Relaxed structures from a DFT study of interstitial Au in SiO2 (P3221)

They can include metastable forms and reference structures, such as a clean host or a free molecule. Learned potentials proposed many of the starting structures, and made any amorphous part.

A periodic cell (AuO48Si24, charge +3), relaxed in r2SCAN:
73
Lattice="-4.9196 -8.521 0 -9.8392 0 0 0 0 -10.8317" pbc="T T T"
Si -8.581 -6.265 -10.806
Si -13.306 -6.054 -10.78
Si -1.283 -2.217 -10.757
Si -6.056 -2.013 -10.817
O -7.076 -6.091 -10.24
O -9.641 -1.801 -10.239
O -4.608 -1.805 -10.158
O -11.936 -5.879 -10.036
O -4.64 -6.862 -9.905
O -7.138 -2.434 -9.71
O -9.532 -6.804 -9.626
O -2.227 -2.587 -9.554
Si -6.095 -6.581 -9.06
Si -8.581 -2.256 -9.034
Si -10.939 -6.532 -8.895
Si -3.686 -2.263 -8.914
O -6.523 -8.012 -8.478
O -11.585 -7.908 -8.39
O -9.089 -3.653 -8.427
O -4.204 -3.627 -8.26
O -5.919 -5.495 -7.911
O -8.579 -1.105 -7.915
O -3.583 -1.088 -7.826
O -10.832 -5.461 -7.707
Si -7.492 -8.495 -7.247
Si -9.937 -4.231 -7.164
Si -7.61 -0.008 -7.228
Si -5.135 -4.305 -7.134
O -8.312 -7.214 -6.711
O -13.453 -7.376 -6.585
O -10.882 -3.072 -6.569
O -6.17 -3.225 -6.523
O -6.681 -0.67 -6.089
O -8.928 -4.758 -6.008
O -1.693 -0.571 -6.033
O -4.24 -4.915 -5.943
Si -8.428 -6.196 -5.467
Si -13.459 -6.294 -5.386
Si -6.143 -2.029 -5.426
Si -1.156 -1.958 -5.411
O -4.638 -1.813 -4.88
O -11.967 -6.039 -4.834
O -7.001 -6.067 -4.709
O -9.558 -1.676 -4.721
O -9.45 -6.766 -4.354
O -2.158 -2.482 -4.248
O -4.536 -6.848 -4.147
O -7.077 -2.408 -4.143
Si -10.902 -6.505 -3.731
Si -3.658 -2.315 -3.708
Si -6 -6.543 -3.564
Si -8.563 -2.186 -3.576
O -11.353 -7.924 -3.071
O -4.181 -3.675 -3.026
O -6.513 -7.961 -2.799
O -9.08 -3.51 -2.845
O -10.864 -5.446 -2.512
O -3.672 -1.17 -2.523
O -8.462 -0.977 -2.407
O -5.926 -5.507 -2.322
Si -12.195 -8.504 -1.879
Si -2.817 -0.033 -1.852
Si -10.016 -4.287 -1.797
Si -5.066 -4.236 -1.807
O -8.557 -7.389 -1.164
O -13.151 -7.249 -1.173
O -6.022 -3.12 -1.162
O -11.082 -3.245 -1.137
Au -5.033 -8.233 -0.891
O -6.47 -0.59 -0.66
O -9.107 -4.885 -0.604
O -4.051 -4.753 -0.627
O -1.82 -0.735 -0.634

A periodic cell (AuO48Si24, charge +1), relaxed in r2SCAN:
73
Lattice="-4.9196 -8.521 0 -9.8392 0 0 0 0 -10.8317" pbc="T T T"
O -7.13 -5.892 -10.23
O -4.629 -1.728 -10.212
O -11.962 -5.883 -10.114
O -9.552 -2.048 -10.127
Au -14.305 -8.509 -9.905
O -7.035 -2.641 -9.765
O -9.548 -6.777 -9.664
O -4.64 -6.446 -9.719
O -2.208 -2.607 -9.649
Si -10.989 -6.534 -8.984
Si -6.168 -6.312 -9.027
Si -8.419 -2.522 -8.975
Si -3.653 -2.229 -9.024
O -11.594 -7.938 -8.451
O -6.6 -7.742 -8.422
O -8.949 -3.894 -8.362
O -4.202 -3.562 -8.322
O -3.504 -1.057 -7.93
O -6.102 -5.255 -7.84
O -8.317 -1.393 -7.811
O -10.891 -5.504 -7.744
Si -7.487 -8.459 -7.256
Si -7.518 -0.085 -7.234
Si -9.939 -4.348 -7.146
Si -5.085 -4.212 -7.141
O -13.464 -7.506 -6.641
O -8.409 -7.338 -6.574
O -10.808 -3.093 -6.634
O -6 -3.113 -6.418
O -1.581 -0.592 -6.161
O -4.116 -4.968 -6.102
O -6.528 -0.566 -6.063
O -9.037 -4.883 -5.924
Si -13.439 -6.364 -5.477
Si -10.902 -1.96 -5.479
Si -8.466 -6.281 -5.355
Si -6.025 -1.915 -5.335
O -11.936 -6.186 -4.917
O -9.462 -1.694 -4.803
O -4.532 -1.649 -4.797
O -7.005 -6.053 -4.721
O -2.077 -2.461 -4.325
O -9.46 -6.846 -4.217
O -4.546 -6.811 -4.245
O -7.013 -2.322 -4.125
Si -10.959 -6.582 -3.693
Si -3.531 -2.231 -3.675
Si -5.985 -6.545 -3.568
Si -8.519 -2.148 -3.57
O -4.1 -3.632 -3.112
O -11.466 -7.926 -2.961
O -9.037 -3.547 -2.952
O -6.496 -7.914 -2.881
O -10.946 -5.375 -2.619
O -5.893 -5.407 -2.418
O -3.461 -1.185 -2.448
O -8.551 -1.012 -2.401
Si -10.008 -4.287 -1.904
Si -5.017 -4.161 -1.898
Si -12.456 -8.427 -1.798
Si -2.553 -0.046 -1.778
O -5.965 -2.996 -1.308
O -13.273 -7.134 -1.215
O -11 -3.225 -1.199
O -8.42 -7.451 -1.113
O -9.128 -4.948 -0.727
O -4.041 -4.624 -0.675
O -1.658 -0.742 -0.604
O -6.688 -0.573 -0.583
Si -3.515 -5.996 -0.059
Si -6.069 -1.975 -0.061
Si -8.574 -6.277 -0.022
Si -11.071 -2.177 -0.005

A periodic cell (AuO48Si24, charge -1), relaxed in r2SCAN:
73
Lattice="-4.9196 -8.521 0 -9.8392 0 0 0 0 -10.8317" pbc="T T T"
Si -8.429 -6.308 -10.737
O -11.888 -5.988 -10.21
O -4.75 -1.714 -10.188
O -6.988 -5.997 -10.101
O -9.826 -2.153 -10.132
O -7.232 -2.454 -9.827
O -2.453 -2.879 -9.695
O -9.468 -6.765 -9.591
O -4.376 -5.94 -9.286
Si -8.628 -2.341 -9.051
Si -10.97 -6.52 -9.026
Si -3.778 -2.247 -9.016
Si -5.892 -6.349 -8.942
O -11.532 -7.906 -8.397
O -6.237 -7.849 -8.37
O -8.943 -3.711 -8.269
O -4.497 -3.332 -8.105
O -3.348 -1 -8.098
O -8.564 -1.127 -7.98
O -10.883 -5.439 -7.811
O -6.223 -5.367 -7.672
Si -7.328 -8.457 -7.355
Si -7.602 -0.016 -7.294
Si -9.953 -4.304 -7.155
Si -5.271 -4.247 -7.038
O -8.256 -7.263 -6.81
O -13.43 -7.408 -6.588
O -10.889 -3.126 -6.568
O -6.294 -3.287 -6.246
O -6.684 -0.694 -6.15
O -1.661 -0.624 -6.095
O -4.18 -4.894 -6.024
O -9.066 -4.904 -5.947
Si -8.471 -6.341 -5.514
Si -3.637 -6.289 -5.418
Si -1.154 -1.995 -5.419
Si -6.18 -1.977 -5.326
O -4.638 -1.777 -4.895
O -12 -6.061 -4.803
O -7.113 -6.135 -4.683
O -9.553 -1.752 -4.743
O -9.555 -7.099 -4.606
O -4.633 -6.82 -4.257
O -2.188 -2.47 -4.273
O -7.084 -2.264 -4.032
Si -10.888 -6.69 -3.8
Si -3.676 -2.246 -3.686
Si -6.061 -6.591 -3.545
Si -8.581 -2.058 -3.485
O -11.381 -8.077 -3.168
O -4.194 -3.617 -3.028
O -6.539 -7.979 -2.856
O -10.47 -5.571 -2.728
O -9.029 -3.407 -2.746
O -3.668 -1.075 -2.572
O -8.602 -0.811 -2.467
O -6.003 -5.417 -2.444
Si -12.396 -8.282 -1.896
Si -9.892 -4.4 -1.823
Si -5.084 -4.237 -1.815
Si -2.638 -0.121 -1.786
O -12.797 -6.762 -1.557
O -6.047 -3.063 -1.243
O -11.1 -3.562 -1.149
O -8.352 -7.492 -1.007
O -1.877 -1.067 -0.709
O -6.618 -0.53 -0.738
O -8.948 -4.969 -0.647
O -4.16 -4.77 -0.635
Si -6.167 -1.933 -0.098
Au -14.578 -8.219 0
Si -3.58 -6.201 -0.006
Si -1.415 -2.452 -0.005

A periodic cell (AuO48Si24, atomic moments summing to 0.7 μB), relaxed in r2SCAN:
73
Lattice="-4.9196 -8.521 0 -9.8392 0 0 0 0 -10.8317" pbc="T T T"
Si -8.469 -6.297 -10.77
O -11.889 -5.944 -10.206
O -9.758 -2.082 -10.159
O -4.714 -1.733 -10.181
O -7.009 -6.009 -10.143
O -7.19 -2.485 -9.787
O -2.377 -2.807 -9.674
O -9.482 -6.759 -9.602
O -4.437 -6.145 -9.368
Si -10.969 -6.509 -9.015
Si -8.599 -2.348 -9.037
Si -3.746 -2.264 -9.004
Si -5.986 -6.371 -8.938
O -11.569 -7.892 -8.43
O -6.333 -7.874 -8.408
O -8.974 -3.719 -8.295
O -4.405 -3.464 -8.188
O -8.549 -1.131 -7.972
O -3.417 -1.038 -8.017
O -10.894 -5.443 -7.795
O -6.203 -5.359 -7.698
Si -7.38 -8.474 -7.323
Si -7.603 -0.001 -7.289
Si -9.964 -4.297 -7.152
Si -5.24 -4.241 -7.056
O -8.279 -7.262 -6.769
O -13.454 -7.395 -6.608
O -10.896 -3.114 -6.574
O -6.244 -3.212 -6.341
O -6.667 -0.639 -6.137
O -1.656 -0.611 -6.087
O -9.054 -4.881 -5.953
O -4.201 -4.898 -6.002
Si -8.453 -6.304 -5.488
Si -3.639 -6.296 -5.419
Si -1.15 -1.987 -5.42
Si -6.156 -1.947 -5.351
O -4.624 -1.755 -4.887
O -11.988 -6.084 -4.83
O -9.545 -1.74 -4.751
O -7.068 -6.091 -4.697
O -9.507 -7.016 -4.504
O -2.174 -2.472 -4.268
O -4.606 -6.832 -4.235
O -7.072 -2.283 -4.071
Si -10.896 -6.659 -3.782
Si -3.663 -2.253 -3.688
Si -6.044 -6.585 -3.549
Si -8.571 -2.11 -3.517
O -11.382 -8.054 -3.142
O -4.192 -3.632 -3.046
O -6.548 -7.97 -2.867
O -9.03 -3.483 -2.825
O -10.635 -5.551 -2.648
O -3.656 -1.109 -2.544
O -5.971 -5.444 -2.409
O -8.574 -0.904 -2.43
Si -12.366 -8.373 -1.901
Si -9.927 -4.378 -1.835
Si -5.074 -4.231 -1.826
Si -2.656 -0.1 -1.8
O -12.946 -6.917 -1.473
O -11.08 -3.459 -1.168
O -6.033 -3.069 -1.236
O -8.399 -7.468 -1.051
O -8.986 -4.948 -0.654
O -1.847 -0.97 -0.678
O -6.62 -0.553 -0.695
O -4.122 -4.747 -0.638
Si -6.139 -1.961 -0.068
Au -4.76 -8.245 -0.002
Si -3.545 -6.139 -0.005
Si -1.371 -2.373 -0.004

A periodic cell (AuO48Si24, charge +2, atomic moments summing to 0.9 μB), relaxed in r2SCAN:
73
Lattice="-4.9196 -8.521 0 -9.8392 0 0 0 0 -10.8317" pbc="T T T"
Si -8.552 -6.271 -10.8
Si -13.295 -6.062 -10.765
Si -1.302 -2.21 -10.776
Si -6.062 -2.033 -10.82
O -7.039 -6.109 -10.252
O -9.669 -1.79 -10.24
O -11.893 -5.842 -10.062
O -4.625 -1.847 -10.131
O -4.574 -6.763 -9.779
O -7.166 -2.468 -9.733
O -9.499 -6.763 -9.595
O -2.229 -2.624 -9.564
Si -8.605 -2.249 -9.057
Si -6.057 -6.565 -9.048
Si -10.932 -6.497 -8.907
Si -3.676 -2.301 -8.908
O -6.509 -7.997 -8.465
O -11.58 -7.877 -8.409
O -9.126 -3.633 -8.433
O -4.186 -3.667 -8.246
O -5.992 -5.481 -7.875
O -8.563 -1.091 -7.942
O -3.551 -1.111 -7.834
O -10.848 -5.45 -7.69
Si -12.519 -8.514 -7.25
Si -7.478 -8.503 -7.252
Si -9.942 -4.224 -7.162
Si -5.152 -4.318 -7.127
O -8.333 -7.256 -6.697
O -13.449 -7.375 -6.585
O -6.17 -3.212 -6.547
O -10.877 -3.082 -6.524
O -6.67 -0.658 -6.111
O -8.909 -4.765 -6.04
O -1.67 -0.572 -6.04
O -4.26 -4.929 -5.929
Si -8.425 -6.199 -5.483
Si -13.481 -6.309 -5.374
Si -6.141 -2.024 -5.449
Si -1.148 -1.948 -5.381
O -4.631 -1.826 -4.914
O -11.994 -6.052 -4.806
O -6.996 -6.038 -4.741
O -9.553 -1.665 -4.692
O -9.456 -6.743 -4.364
O -4.568 -6.873 -4.154
O -7.067 -2.422 -4.178
O -2.166 -2.448 -4.222
Si -10.903 -6.504 -3.716
Si -3.679 -2.303 -3.709
Si -6.038 -6.561 -3.572
Si -8.529 -2.175 -3.564
O -11.328 -7.914 -3.034
O -4.185 -3.679 -3.039
O -6.622 -7.951 -2.875
O -9.051 -3.514 -2.852
O -10.846 -5.432 -2.514
O -3.739 -1.16 -2.537
O -8.399 -0.994 -2.409
O -5.941 -5.507 -2.344
Si -2.841 -0.043 -1.862
Si -12.192 -8.49 -1.843
Si -9.985 -4.286 -1.794
Si -5.062 -4.254 -1.819
O -6.014 -3.13 -1.174
O -8.58 -7.407 -1.138
O -13.121 -7.255 -1.134
O -11.061 -3.263 -1.136
Au -5.089 -8.199 -0.891
O -4.047 -4.772 -0.652
O -1.88 -0.781 -0.665
O -9.061 -4.889 -0.614
O -6.445 -0.594 -0.636

A periodic cell (AuO48Si24, charge +1), relaxed in r2SCAN:
73
Lattice="-4.9196 -8.521 0 -9.8392 0 0 0 0 -10.8317" pbc="T T T"
Si -6.194 -1.965 -10.796
Si -8.483 -6.13 -10.739
O -12.043 -6.094 -10.365
O -9.621 -1.835 -10.258
O -4.785 -1.635 -10.093
O -7.089 -5.86 -9.956
O -2.282 -2.389 -9.869
O -4.646 -6.879 -9.846
O -9.568 -6.643 -9.652
O -7.199 -2.609 -9.693
Si -11.088 -6.515 -9.141
Si -8.648 -2.253 -9.083
Si -3.659 -2.177 -9.08
Si -5.983 -6.574 -9.014
O -4.095 -3.609 -8.467
O -11.545 -7.895 -8.446
O -6.571 -7.943 -8.413
O -9.219 -3.64 -8.304
O -11.21 -5.331 -8.027
O -8.563 -1.089 -7.971
O -5.599 -5.605 -7.756
O -3.504 -1.165 -7.834
Si -7.5 -0.076 -7.288
Si -7.501 -8.516 -7.224
Si -4.676 -4.397 -7.214
Si -10.319 -4.301 -7.206
Au -7.458 -3.748 -7.134
O -8.459 -7.357 -6.638
O -11.118 -3.067 -6.585
O -13.272 -7.533 -6.447
O -5.637 -3.39 -6.29
O -6.481 -0.861 -6.303
O -3.594 -4.927 -6.175
O -9.479 -5.048 -6.039
O -1.641 -0.553 -6.032
Si -13.303 -6.33 -5.378
Si -8.639 -6.309 -5.429
Si -5.921 -2.026 -5.361
Si -1.149 -1.952 -5.403
O -7.189 -5.846 -4.88
O -9.454 -1.866 -4.903
O -4.509 -1.628 -4.738
O -11.918 -6.197 -4.602
O -4.7 -6.557 -4.385
O -6.994 -2.486 -4.252
O -9.455 -6.937 -4.194
O -2.071 -2.378 -4.151
Si -6.149 -6.337 -3.723
Si -8.499 -2.308 -3.667
Si -10.878 -6.681 -3.478
Si -3.542 -2.141 -3.537
O -6.658 -7.722 -3.072
O -9.017 -3.692 -3.021
O -11.381 -8.08 -2.866
O -4.102 -3.53 -2.949
O -6.078 -5.218 -2.563
O -8.511 -1.166 -2.529
O -3.535 -1.008 -2.393
O -10.767 -5.539 -2.349
Si -7.474 -8.37 -1.84
Si -9.93 -4.27 -1.81
Si -5.105 -4.155 -1.845
Si -7.602 -0.036 -1.825
O -13.453 -7.309 -1.403
O -10.949 -3.131 -1.278
O -6.008 -2.992 -1.19
O -8.326 -7.247 -1.062
O -1.527 -0.536 -0.801
O -4.238 -4.86 -0.679
O -8.98 -4.746 -0.581
O -6.866 -0.607 -0.506
Si -3.676 -6.277 -0.161
Si -1.204 -1.971 -0.158

A periodic cell (AuO48Si24, atomic moments summing to 0.7 μB), relaxed in r2SCAN:
73
Lattice="-4.9196 -8.521 0 -9.8392 0 0 0 0 -10.8317" pbc="T T T"
Si -6.187 -1.979 -10.795
O -6.898 -6.557 -10.49
O -11.984 -6.075 -10.291
O -9.714 -1.545 -10.222
O -4.734 -1.792 -10.138
O -9.507 -6.808 -9.759
O -2.253 -2.48 -9.679
O -4.551 -6.85 -9.645
O -7.271 -2.228 -9.605
Si -10.958 -6.498 -9.123
Si -6.043 -6.639 -9.008
Si -3.7 -2.282 -8.998
Si -8.74 -1.901 -9.005
Au -7.537 -4.739 -8.717
O -6.622 -8.025 -8.368
O -11.445 -7.833 -8.365
O -4.169 -3.698 -8.378
O -9.251 -3.248 -8.233
O -10.897 -5.287 -8.049
O -8.668 -0.743 -7.905
O -3.641 -1.174 -7.825
O -5.546 -5.823 -7.577
Si -12.427 -8.381 -7.209
Si -10.143 -4.157 -7.203
Si -2.689 -0.02 -7.206
Si -4.965 -4.374 -7.143
O -8.522 -7.333 -6.632
O -6.096 -3.322 -6.627
O -11.183 -3.156 -6.507
O -13.111 -7.185 -6.407
O -6.659 -0.775 -6.196
O -9.179 -4.833 -6.09
O -1.834 -0.634 -5.973
O -3.992 -4.687 -5.892
Si -8.607 -6.22 -5.462
Si -6.172 -2.141 -5.514
Si -3.553 -6.102 -5.255
Si -1.313 -2.023 -5.347
O -4.704 -1.919 -4.898
O -7.154 -5.958 -4.813
O -9.648 -1.837 -4.795
O -12.021 -5.79 -4.483
O -9.595 -6.761 -4.306
O -4.682 -6.679 -4.252
O -7.177 -2.577 -4.327
O -2.259 -2.526 -4.141
Si -6.168 -6.499 -3.646
Si -8.616 -2.323 -3.649
Si -3.777 -2.31 -3.64
Si -10.974 -6.526 -3.508
O -11.577 -7.948 -3.051
O -6.7 -7.917 -3.079
O -9.119 -3.695 -2.971
O -4.318 -3.626 -2.894
O -3.802 -1.08 -2.603
O -8.516 -1.192 -2.5
O -6.15 -5.422 -2.437
O -10.784 -5.571 -2.226
Si -2.777 -0.02 -1.963
Si -7.583 -0.036 -1.876
Si -9.906 -4.327 -1.709
Si -5.218 -4.307 -1.737
O -8.631 -7.39 -1.339
O -13.435 -7.421 -1.22
O -10.878 -3.23 -1.048
O -6.167 -3.222 -0.998
O -1.894 -0.751 -0.833
O -6.612 -0.638 -0.735
O -8.849 -4.881 -0.609
O -4.224 -4.95 -0.642
Si -8.456 -6.376 -0.091
Si -13.479 -6.325 -0.028
Si -1.283 -1.996 -0.042

A periodic cell (AuO48Si24, atomic moments summing to 0.7 μB), relaxed in r2SCAN:
73
Lattice="-4.9196 -8.521 0 -9.8392 0 0 0 0 -10.8317" pbc="T T T"
Si -8.482 -6.297 -10.8
Si -6.128 -1.883 -10.707
O -12.003 -6.092 -10.325
O -9.517 -1.722 -10.18
O -4.614 -1.636 -10.216
O -7.078 -6.072 -10.05
O -9.533 -6.941 -9.763
O -2.159 -2.443 -9.759
O -4.604 -6.826 -9.676
O -7.065 -2.288 -9.46
Si -10.991 -6.605 -9.168
Si -3.608 -2.217 -9.093
Si -6.015 -6.569 -8.938
Si -8.579 -2.136 -8.931
O -11.522 -7.978 -8.523
O -4.166 -3.615 -8.524
O -9.063 -3.536 -8.303
O -6.492 -7.951 -8.248
O -10.863 -5.446 -8.054
O -3.52 -1.16 -7.876
O -5.903 -5.43 -7.8
O -8.62 -0.973 -7.799
Si -12.472 -8.385 -7.276
Si -10.035 -4.315 -7.28
Si -5.003 -4.198 -7.265
Si -2.587 -0.065 -7.161
O -13.16 -6.97 -6.835
O -5.97 -3.05 -6.659
O -11.078 -3.267 -6.628
O -8.423 -7.425 -6.531
O -9.149 -4.948 -6.091
O -3.991 -4.674 -6.112
O -6.598 -0.543 -6.144
O -1.764 -0.8 -5.966
Si -6.117 -1.944 -5.496
Si -8.565 -6.28 -5.403
Si -3.55 -6.086 -5.412
Si -1.344 -2.255 -5.39
Au -14.086 -8.416 -4.873
O -7.128 -5.918 -4.771
O -4.715 -1.675 -4.755
O -11.919 -5.918 -4.738
O -9.744 -2.15 -4.633
O -7.161 -2.517 -4.391
O -2.377 -2.741 -4.27
O -9.527 -6.807 -4.218
O -4.616 -6.042 -4.108
Si -10.982 -6.528 -3.575
Si -6.119 -6.26 -3.565
Si -8.534 -2.434 -3.568
Si -3.741 -2.218 -3.589
O -11.564 -7.916 -2.978
O -6.443 -7.756 -3.013
O -8.89 -3.825 -2.857
O -4.38 -3.448 -2.797
O -3.434 -1.012 -2.568
O -10.869 -5.466 -2.358
O -8.447 -1.269 -2.435
O -6.266 -5.249 -2.316
Si -7.404 -8.43 -1.891
Si -7.589 -0.026 -1.826
Si -9.93 -4.324 -1.719
Si -5.245 -4.184 -1.663
O -13.499 -7.413 -1.241
O -8.323 -7.285 -1.232
O -10.84 -3.094 -1.203
O -6.171 -3.107 -0.919
O -1.581 -0.579 -0.732
O -4.235 -4.911 -0.633
O -6.658 -0.555 -0.618
O -9.07 -4.884 -0.475
Si -3.665 -6.304 -0.052
Si -10.946 -1.961 -0.053

A periodic cell (AuO48Si24, charge -1), relaxed in r2SCAN:
73
Lattice="-4.9196 -8.521 0 -9.8392 0 0 0 0 -10.8317" pbc="T T T"
Si -13.363 -6.288 -10.712
O -6.981 -5.976 -10.208
O -4.858 -2.142 -10.2
O -9.654 -1.731 -10.187
O -11.935 -5.951 -10.064
O -2.287 -2.469 -9.771
O -7.326 -2.808 -9.664
O -4.567 -6.738 -9.567
O -9.267 -5.966 -9.265
Si -3.718 -2.322 -9.063
Si -6.071 -6.493 -9.01
Si -10.799 -6.377 -8.961
Si -8.686 -2.235 -8.998
O -11.174 -7.866 -8.371
O -6.634 -7.878 -8.384
O -4.079 -3.669 -8.263
O -9.374 -3.354 -8.104
O -8.314 -0.978 -8.068
O -3.678 -1.084 -8.022
O -5.999 -5.409 -7.796
O -11.109 -5.39 -7.676
Si -12.273 -8.437 -7.346
Si -2.709 -0.006 -7.297
Si -5.072 -4.271 -7.142
Si -10.168 -4.263 -7.042
O -13.183 -7.223 -6.817
O -8.537 -7.417 -6.563
O -6.008 -3.103 -6.534
O -11.198 -3.296 -6.264
O -1.797 -0.713 -6.167
O -6.616 -0.599 -6.075
O -9.09 -4.897 -6.004
O -4.165 -4.869 -5.948
Si -13.391 -6.299 -5.522
Si -8.569 -6.298 -5.395
Si -6.11 -1.965 -5.392
Si -1.282 -1.988 -5.339
O -9.59 -1.759 -4.882
O -7.091 -6.094 -4.778
O -12.031 -6.075 -4.698
O -4.671 -1.718 -4.715
O -4.619 -7.073 -4.604
O -9.571 -6.816 -4.231
O -7.141 -2.437 -4.241
O -2.2 -2.279 -4.053
Si -5.952 -6.692 -3.79
Si -8.637 -2.23 -3.669
Si -11.01 -6.571 -3.547
Si -3.681 -2.042 -3.477
O -6.397 -8.091 -3.139
O -9.15 -3.611 -3.026
O -11.546 -7.962 -2.901
O -5.554 -5.557 -2.729
O -4.138 -3.376 -2.721
O -8.647 -1.072 -2.539
O -3.66 -0.79 -2.459
O -10.944 -5.417 -2.425
Si -7.43 -8.292 -1.89
Si -4.991 -4.389 -1.81
Si -10.024 -4.235 -1.804
Si -7.6 -0.107 -1.792
O -7.842 -6.788 -1.525
O -10.989 -3.066 -1.224
O -6.212 -3.572 -1.131
O -13.284 -7.491 -0.966
O -6.782 -1.061 -0.754
O -1.731 -0.544 -0.685
O -4.042 -4.962 -0.642
O -9.074 -4.756 -0.636
Au -9.873 -8.068 -0.153
Si -1.25 -1.948 -0.066
Si -8.513 -6.191 -0.004
Si -6.312 -2.429 -0.012

A periodic cell (AuO108Si54, charge +1), relaxed in r2SCAN:
163
Lattice="7.3794 -4.2605 -10.8317 0 8.521 -10.8317 7.3794 4.2605 10.8317" pbc="T T T"
Au 7.766 4.261 -20.75
O 8.689 5.301 -17.458
O 5.713 3.662 -16.962
Si 6.23 2.282 -16.3
O 7.689 2.554 -15.667
O 7.686 6.007 -15.114
Si 8.663 2.043 -14.482
Si 11.125 6.226 -14.482
Si 6.229 6.253 -14.469
O 8.097 0.651 -13.899
O 5.707 4.856 -13.855
O 10.602 4.858 -13.813
O 8.708 3.127 -13.284
O 6.29 7.354 -13.287
O 11.151 7.375 -13.338
Si 7.196 0.083 -12.693
Si 4.758 4.282 -12.681
Si 9.658 4.263 -12.642
O 6.24 1.208 -12.051
O 3.839 5.476 -12.096
O 8.731 5.42 -12.01
O 8.207 -0.406 -11.511
O 5.655 3.691 -11.471
O 10.593 3.651 -11.472
O 13.001 7.749 -11.478
O 8.135 7.917 -11.472
O 3.147 7.925 -11.417
Si 8.749 -1.767 -10.89
Si 6.186 2.299 -10.851
Si 3.75 6.522 -10.874
Si 11.121 2.267 -10.837
Si 13.477 6.345 -10.84
Si 8.648 6.528 -10.837
O 7.649 2.52 -10.21
O 5.183 6.781 -10.196
O 10.108 6.756 -10.186
O 7.625 -2.223 -9.714
O 5.197 1.765 -9.688
O 10.111 1.763 -9.682
O 2.762 5.888 -9.747
O 7.644 6.025 -9.676
O 12.534 5.927 -9.626
Si 6.093 -2.081 -9.022
Si 3.743 1.993 -9.026
Si 8.652 2.01 -9.048
Si 1.376 6.019 -8.971
Si 11.075 6.249 -9.001
Si 6.188 6.27 -9.031
O 8.13 0.621 -8.412
O 5.658 4.889 -8.392
O 3.155 9.111 -8.445
O 8.137 9.122 -8.392
O 12.995 9.298 -8.381
O 10.572 4.874 -8.349
O 6.184 -1.011 -7.852
O 3.818 3.104 -7.854
O 8.717 3.099 -7.856
O 6.247 7.387 -7.864
O 11.202 7.417 -7.895
O 1.472 7.163 -7.819
Si 7.219 0.049 -7.209
Si 9.647 4.233 -7.192
Si 4.74 4.263 -7.22
Si 2.309 8.444 -7.234
Si 7.2 8.519 -7.221
Si 12.099 8.572 -7.221
O 11.207 1.135 -6.559
O 3.782 5.396 -6.579
O 8.712 5.387 -6.575
O 13.706 5.422 -6.637
O 6.29 9.686 -6.581
O 6.313 1.19 -6.547
O 11.146 9.662 -6.522
O 8.164 -0.678 -6.124
O 3.22 -0.601 -6.05
O 3.289 7.915 -6.072
O 8.127 7.892 -6.054
O 0.713 3.605 -5.962
O 10.596 3.623 -6.033
O 5.686 3.681 -6.047
Si 8.674 -2.065 -5.475
Si 3.744 -1.969 -5.381
Si 1.282 2.213 -5.382
Si 11.141 2.248 -5.387
Si 6.234 2.314 -5.395
Si 3.776 6.52 -5.416
Si 8.673 6.515 -5.423
O 10.15 -1.851 -4.863
O 5.232 -1.746 -4.8
O 2.762 2.448 -4.79
O 7.704 2.538 -4.784
O 5.252 6.717 -4.807
O 10.144 6.775 -4.814
O 12.599 2.48 -4.728
O 12.6 6.036 -4.309
O 10.143 1.743 -4.22
O 5.249 1.801 -4.221
O 7.707 5.983 -4.242
O 2.764 6.067 -4.243
O 5.232 10.264 -4.234
O 10.15 10.37 -4.168
Si 3.772 1.999 -3.614
Si 8.674 2.004 -3.608
Si 13.608 1.975 -3.567
Si 6.236 6.205 -3.632
Si 11.143 6.27 -3.648
Si 8.672 10.581 -3.559
O 3.282 0.608 -2.953
O 8.13 0.625 -2.978
O 5.688 4.837 -2.982
O 10.599 4.894 -3.001
O 13.092 0.597 -2.903
O 8.164 9.191 -2.914
O 3.777 3.129 -2.455
O 8.714 3.131 -2.455
O 6.311 7.329 -2.48
O 11.209 7.384 -2.477
O 13.702 3.1 -2.401
O 8.685 11.735 -2.407
Si 12.102 -0.053 -1.809
Si 7.2 -0.001 -1.814
Si 2.301 0.072 -1.796
Si 4.738 4.258 -1.812
Si 9.65 4.287 -1.841
Si 7.221 8.472 -1.824
O 6.248 1.133 -1.172
O 1.456 1.346 -1.208
O 3.818 5.418 -1.178
O 8.72 5.423 -1.179
O 6.194 9.539 -1.18
O 11.202 1.102 -1.139
O 10.573 3.646 -0.683
O 5.653 3.628 -0.64
O 8.131 7.9 -0.621
Si 6.188 2.248 -0.003
Si 11.075 2.271 -0.033
Si 8.653 6.509 0.015
O 7.644 2.493 0.642
O 12.535 2.591 0.59
O 2.761 2.62 0.709
O 5.196 6.754 0.655
O 10.111 6.755 0.651
O 7.625 10.746 0.694
O 5.185 1.736 1.163
O 10.108 1.763 1.152
O 7.648 5.999 1.174
Si 3.751 1.994 1.839
Si 8.649 1.991 1.804
Si 6.186 6.22 1.817
O 5.657 4.827 2.437
O 10.597 4.868 2.442
O 8.213 8.918 2.48
O 8.732 3.101 2.974
O 6.239 7.312 3.017
O 3.835 3.045 3.057
Si 4.756 4.237 3.645
Si 9.659 4.256 3.609
Si 7.197 8.435 3.66
O 8.707 5.392 4.249
O 5.702 3.661 4.82
Si 6.228 2.265 5.434
O 7.686 2.51 6.078
O 7.688 5.961 6.634
